Y7In2Se3 (C2/m)

This crystal was built from In3Se (R-3m) by replacing 77.8% of the In by Y in an ordered pattern.

The geometry is from r2SCAN (VASP, 450 eV cutoff) under symmetry constraints. Values from PBEsol (VASP) and the machine-learned potential SevenNet-l3i5 follow a separate relaxation.

Computing times, on virtual CPUs of a shared Intel Xeon server
Method | k-points | One run
r2SCAN (VASP) | 6×6×4 | not given
r2SCAN (GPAW) | 6×6×4 | 14 min on 8 CPUs
PBEsol (VASP) | 6×6×4 | not given
mBEEF (VASP) | 6×6×4 | not given
SevenNet-l3i5 | n/a | under 1 s on 1 CPU
One run is the wall time to compute the 12-atom cell from scratch, at fixed geometry with those k-points, plus any analysis of its bands, orbitals and charges, which differs between methods.

A machine-learned potential finds that this structure, once disturbed, distorts and gains at least 9 meV per atom. The density of states is a broadened average over interpolated bands, and can be 20% or more from the value at the Fermi level itself.

The crystal is monoclinic (C2/m). Its primitive cell in POSCAR format:
Y7In2Se3
1.0
-5.772 -3.3325 0
5.7698 -3.3287 0
1.923 1.1102 8.5074
Se Y In
3 7 2
Direct
0.8404 0.6808 0.5
0.1596 0.3192 0.5
0.5 0 0.5
0 0 0
0.2617 0 0.7215
0.5527 0.6506 0.7082
0.9021 0.3494 0.7082
0.4473 0.3494 0.2918
0.7383 0 0.2785
0.0979 0.6506 0.2918
0.3254 0.6508 0
0.6746 0.3492 0

At 0 K, SevenNet-l3i5 finds no imaginary vibration in a supercell of 48 atoms.

Property | Method and value
Formation energy (eV/atom) | r2SCAN gives −1.127, PBEsol gives −1.006, SevenNet-l3i5 gives −0.969
Volume per atom (Å³) | r2SCAN gives 27.25, PBEsol gives 26.17, SevenNet-l3i5 gives 27.27
Bulk modulus (GPa) | SevenNet-l3i5 gives 53
Density of states within 0.4 eV of E_F (states/eV per atom) | r2SCAN gives 0.76, PBEsol gives 0.86

It has no band gap in r2SCAN, and the states at the Fermi level are mainly Y d.